Relaxed structures: ThRh2Si2

Biaxial strain was applied to ThRh2Si2 in the (100) plane. Positive strain is tensile. The atoms and the rest of the lattice relaxed, so that the only stress is the imposed one.

ThRh2Si2 (I4/mmm), relaxed in r2SCAN:
{"group": "I4/mmm", "cell": {"a": 4.106, "c": 10.114}, "sites": [["Rh", "4d", 0, 0.5, 0.25], ["Si", "4e", 0, 0, 0.3779], ["Th", "2a", 0, 0, 0]]}

ThRh2Si2 (I4/mmm), relaxed in PBEsol:
{"group": "I4/mmm", "cell": {"a": 4.072, "c": 10.08}, "sites": [["Rh", "4d", 0, 0.5, 0.25], ["Si", "4e", 0, 0, 0.3785], ["Th", "2a", 0, 0, 0]]}

ThRh2Si2 (I4/mmm), relaxed in r2SCAN+rVV10:
{"group": "I4/mmm", "cell": {"a": 4.094, "c": 10.092}, "sites": [["Rh", "4d", 0, 0.5, 0.25], ["Si", "4e", 0, 0, 0.3782], ["Th", "2a", 0, 0, 0]]}

ThRh2Si2 (I4/mmm), -1.2% biaxial strain in the (100) plane, relaxed in r2SCAN:
{"group": "Immm", "cell": {"a": 4.056, "b": 4.151, "c": 9.993}, "sites": [["Rh", "4j", 0, 0.5, 0.2507], ["Si", "4i", 0, 0, 0.3783], ["Th", "2a", 0, 0, 0]]}

ThRh2Si2 (I4/mmm), -1.2% biaxial strain in the (100) plane, relaxed in PBEsol:
{"group": "Immm", "cell": {"a": 4.023, "b": 4.118, "c": 9.959}, "sites": [["Rh", "4j", 0, 0.5, 0.2509], ["Si", "4i", 0, 0, 0.3788], ["Th", "2a", 0, 0, 0]]}

ThRh2Si2 (I4/mmm), +1.2% biaxial strain in the (100) plane, relaxed in r2SCAN:
{"group": "Immm", "cell": {"a": 4.062, "b": 4.155, "c": 10.236}, "sites": [["Rh", "4j", 0, 0.5, 0.2507], ["Si", "4i", 0, 0, 0.3773], ["Th", "2a", 0, 0, 0]]}

ThRh2Si2 (I4/mmm), +1.2% biaxial strain in the (100) plane, relaxed in PBEsol:
{"group": "Immm", "cell": {"a": 4.028, "b": 4.121, "c": 10.201}, "sites": [["Rh", "4j", 0, 0.5, 0.2509], ["Si", "4i", 0, 0, 0.378], ["Th", "2a", 0, 0, 0]]}

ThRh2Si2 (I4/mmm), +2.4% biaxial strain in the (100) plane, relaxed in r2SCAN:
{"group": "Immm", "cell": {"a": 4.02, "b": 4.204, "c": 10.357}, "sites": [["Rh", "4j", 0, 0.5, 0.2512], ["Si", "4i", 0, 0, 0.3767], ["Th", "2a", 0, 0, 0]]}

ThRh2Si2 (I4/mmm), +2.4% biaxial strain in the (100) plane, relaxed in PBEsol:
{"group": "Immm", "cell": {"a": 3.985, "b": 4.17, "c": 10.322}, "sites": [["Rh", "4j", 0, 0.5, 0.2517], ["Si", "4i", 0, 0, 0.3775], ["Th", "2a", 0, 0, 0]]}

ThRh2Si2 (I4/mmm), +2.4% biaxial strain in the (100) plane, relaxed in r2SCAN+rVV10:
{"group": "Immm", "cell": {"a": 4.008, "b": 4.192, "c": 10.335}, "sites": [["Rh", "4j", 0, 0.5, 0.2513], ["Si", "4i", 0, 0, 0.377], ["Th", "2a", 0, 0, 0]]}

ThRh2Si2 (I4/mmm), +2.4% biaxial strain in the (100) plane, other dimensions held, relaxed in r2SCAN:
{"group": "Immm", "cell": {"a": 4.106, "b": 4.204, "c": 10.357}, "sites": [["Rh", "4j", 0, 0.5, 0.2506], ["Si", "4i", 0, 0, 0.3758], ["Th", "2a", 0, 0, 0]]}

ThRh2Si2 (I4/mmm), +2.4% biaxial strain in the (100) plane, other dimensions held, relaxed in PBEsol:
{"group": "Immm", "cell": {"a": 4.072, "b": 4.17, "c": 10.322}, "sites": [["Rh", "4j", 0, 0.5, 0.2508], ["Si", "4i", 0, 0, 0.3766], ["Th", "2a", 0, 0, 0]]}
